Relaxed structures: W2MoSi6

One point defect at a time was put into W2MoSi6: Si vacancy (next to 3 Mo, 5 Si and 2 W); W-on-Si antisite (next to 3 Mo, 5 Si and 2 W); H interstitial. The perfect cell has 36 atoms. Its lattice was held, and the atoms relaxed.

A neutral Si vacancy (next to 3 Mo, 5 Si and 2 W) in W2MoSi6 (C222), 36-atom cell, relaxed in r2SCAN (VASP):
35
Lattice="-4.5825 0 -6.5989 4.5825 0 -6.5989 -4.5825 -7.9426 0" pbc="T T T"
Si -5.683 -7.297 -11.029
Si -3.4 -3.358 -11.034
W -1.153 -1.978 -11.006
Si 1.119 -0.651 -10.997
W -3.442 -5.972 -10.939
W -5.723 -5.972 -8.858
Si -3.482 -7.297 -8.768
W -1.135 -5.952 -8.794
Si -3.395 -4.605 -8.801
Si -1.152 -3.356 -8.841
W -3.443 -1.981 -8.827
W 1.153 -1.978 -8.791
Si -1.119 -0.651 -8.8
Mo -2.291 -7.921 -6.599
Si -4.725 -6.556 -6.587
Si 0.143 -6.556 -6.611
Si -2.291 -5.275 -6.599
Mo -4.524 -3.937 -6.609
Mo -0.058 -3.937 -6.589
Si 2.291 -2.836 -6.599
Si -2.291 -2.673 -6.599
Si -4.595 -1.267 -6.61
Si 0.012 -1.267 -6.588
Mo -2.291 -0.067 -6.599
Si -5.818 -4.661 -4.553
Si -5.735 -7.268 -4.415
W -3.448 -5.952 -4.403
Si -1.187 -4.605 -4.396
Si -3.431 -3.356 -4.357
W -1.139 -1.981 -4.371
Si 1.117 -0.627 -4.404
Si -3.43 -7.268 -2.184
Si -1.183 -3.358 -2.164
Si -1.117 -0.627 -2.195
Si -3.347 -4.661 -2.046

A neutral W-on-Si antisite (next to 3 Mo, 5 Si and 2 W) in W2MoSi6 (C222), 36-atom cell, relaxed in r2SCAN (VASP):
36
Lattice="-4.5825 0 -6.5989 4.5825 0 -6.5989 -4.5825 -7.9426 0" pbc="T T T"
Si -5.7 -7.316 -11.019
Si -1.149 -4.606 -11.008
Si -3.396 -3.319 -11.026
W -1.152 -1.978 -10.998
Si 1.122 -0.666 -10.99
W -3.455 -5.983 -10.939
W -5.71 -5.983 -8.858
Si -3.465 -7.316 -8.778
W -1.162 -5.962 -8.818
Si -3.399 -4.593 -8.812
Si -1.158 -3.324 -8.791
W -3.432 -1.98 -8.789
W 1.152 -1.978 -8.799
Si -1.122 -0.666 -8.806
Mo -2.291 -7.92 -6.599
Si -4.581 -6.635 -6.596
Si -0.002 -6.635 -6.602
W -6.874 -5.333 -6.599
Si -2.291 -5.263 -6.599
Mo -4.549 -3.944 -6.623
Mo -0.034 -3.944 -6.575
Si -2.291 -2.683 -6.599
Si 2.291 -2.705 -6.599
Si -4.588 -1.282 -6.604
Si 0.006 -1.282 -6.594
Mo -2.291 -0.046 -6.599
Si -5.71 -7.274 -4.41
W -3.42 -5.962 -4.38
Si -1.184 -4.593 -4.386
Si -3.425 -3.324 -4.407
W -1.151 -1.98 -4.409
Si 1.122 -0.647 -4.395
Si -3.455 -7.274 -2.189
Si -3.434 -4.606 -2.19
Si -1.186 -3.319 -2.172
Si -1.122 -0.647 -2.203

A neutral W-on-Si antisite (next to 3 Mo, 5 Si and 2 W) in W2MoSi6 (C222), 36-atom cell, relaxed in PBE (Quantum ESPRESSO):
36
Lattice="-4.6103 0 -6.6291 4.6103 0 -6.6291 -4.6103 -7.9934 0" pbc="T T T"
Si -5.734 -7.361 -11.072
Si -1.158 -4.634 -11.059
Si -3.419 -3.34 -11.073
W -3.473 -6.02 -10.987
W -1.161 -1.989 -11.045
Si 1.13 -0.668 -11.042
W -5.747 -6.02 -8.901
W -1.17 -6.001 -8.859
Si -3.486 -7.361 -8.815
Si -3.422 -4.624 -8.849
Si -1.163 -3.347 -8.829
W -3.455 -1.995 -8.825
W 1.161 -1.989 -8.842
Si -1.13 -0.668 -8.845
Mo -4.581 -3.973 -6.653
Mo -2.305 -7.971 -6.629
Si -4.617 -6.676 -6.625
Si 0.007 -6.676 -6.633
W -6.915 -5.357 -6.629
Si -2.305 -5.299 -6.629
Mo -0.029 -3.973 -6.605
Si -2.305 -2.702 -6.629
Si 2.305 -2.716 -6.629
Si -4.616 -1.288 -6.632
Si 0.006 -1.288 -6.626
Mo -2.305 -0.046 -6.629
Si -5.745 -7.326 -4.429
W -3.441 -6.001 -4.399
Si -1.188 -4.624 -4.409
Si -3.447 -3.347 -4.429
W -1.156 -1.995 -4.433
Si 1.131 -0.652 -4.417
Si -3.476 -7.326 -2.2
Si -3.452 -4.634 -2.199
Si -1.192 -3.34 -2.185
Si -1.131 -0.652 -2.212

A neutral H interstitial in W2MoSi6 (C222), 36-atom cell, relaxed in r2SCAN (VASP):
37
Lattice="-4.5825 0 -6.5989 4.5825 0 -6.5989 -4.5825 -7.9426 0" pbc="T T T"
Si -5.707 -7.321 -11.009
W -3.415 -5.97 -10.981
Si -1.156 -4.631 -11.008
Si -3.398 -3.308 -11.021
W -1.139 -1.993 -11.004
Si 1.134 -0.66 -11.005
H -4.583 -5.013 -9.898
Si -3.458 -7.321 -8.788
W -5.75 -5.97 -8.815
W -1.135 -5.963 -8.796
Si -1.127 -3.313 -8.792
W -3.429 -1.997 -8.807
W 1.139 -1.993 -8.793
Si -1.134 -0.66 -8.792
Si -3.296 -4.581 -8.722
Si -4.588 -6.658 -6.601
Si 0.006 -6.658 -6.596
Si -6.874 -5.286 -6.599
Si -2.291 -5.317 -6.599
Mo -4.58 -3.991 -6.623
Mo -0.003 -3.991 -6.575
Si -2.291 -2.686 -6.599
Si 2.291 -2.69 -6.599
Si -4.58 -1.304 -6.604
Si -0.002 -1.304 -6.594
Mo -2.291 -0.009 -6.599
Mo 2.291 -0.005 -6.599
Si -1.286 -4.581 -4.476
Si -5.713 -7.302 -4.405
W -3.448 -5.963 -4.401
Si -3.455 -3.313 -4.406
W -1.154 -1.997 -4.391
Si 1.118 -0.652 -4.404
Si -3.452 -7.302 -2.194
Si -3.426 -4.631 -2.19
Si -1.184 -3.308 -2.177
Si -1.118 -0.652 -2.195
